Crystal record: SnPdTe3Se (P3m1)

SnPdTe3Se was derived from PtPdTe3Se (P3m1; itself made from PdTe2 by substitution) by replacing Pt by Sn.

How was it computed?
PBEsol: plane-wave DFT (VASP), gave the structure
HSE06: hybrid DFT (VASP), at the PBEsol geometry
PET-OMAD-S: machine-learned potential, relaxed for itself

Computing times, on virtual CPUs of a shared Intel Xeon server
Method | k-points | One run
PBEsol (VASP) | 10×10×4 | not given
HSE06 (VASP) | 8×8×4 | not given
HSE12s (VASP) | 8×8×4 | not given
PET-OMAD-S | n/a | under 1 s on 1 CPU
PBEsol+DMFT (w2dynamics) | 10×10×4 | 7.6 min on 8 CPUs
One run is the wall time to compute the 6-atom cell from scratch, at fixed geometry with those k-points, plus any analysis of its bands, orbitals and charges, which differs between methods. HSE06 (VASP) takes its exact exchange from every second k-point along each axis. DMFT's k-points and times are for primitive cells, which can have fewer atoms, and one run covers its bands and all the iterations of its loop.

PBEsol: This metal's shear constants change too much with the k-mesh or smearing to give. HSE06 tends to make a metal's bands too wide and its moments too large, so a GGA is often nearer to measurement. The density of states is a broadened average over interpolated bands, and can be 20% or more from the value at the Fermi level itself.

Where are the atoms?
{"space_group": "P3m1 (No. 156)", "abc_angstrom": [4.066, 4.066, 10.67], "angles": [90, 90, 120], "sites": [["Se", "1b", 0.3333, 0.6667, 0.1157], ["Pd", "1a", 0, 0, 0.009], ["Te", "1c", 0.6667, 0.3333, 0.3259], ["Te", "1b", 0.3333, 0.6667, 0.6686], ["Te", "1c", 0.6667, 0.3333, 0.8878], ["Sn", "1a", 0, 0, 0.4931]]}

What does the calculation predict?
Property | PBEsol | HSE06 | PET-OMAD-S
Formation energy (eV/atom) | −0.226 | n/a | −0.235
Volume per atom (Å³) | 25.47 | n/a | 25.27
Bulk modulus (GPa) | 62 | n/a | 62
Density of states at E_F (states/eV per atom) | 0.46 | 0.35 | n/a
Highest phonon at Γ (cm⁻¹) | 180 | n/a | 183

It has no band gap in PBEsol. It has none in HSE06 or HSE12s either. Dynamical mean-field theory (PBEsol+DMFT in w2dynamics; U = 5.1 eV and J = 0.7 eV on Pd d; a static U of 3 eV on Se p and 2 eV on Te p) describes the paramagnet at 600 K. Such results depend on U and J, and some true Mott insulators stay metals. The paramagnet is a Fermi liquid. It has a mass enhancement of 1.0 and no large unscreened d moment.

What is known of its stability?
At 0 K, PET-OMAD-S finds no imaginary vibration in a supercell of 24 atoms.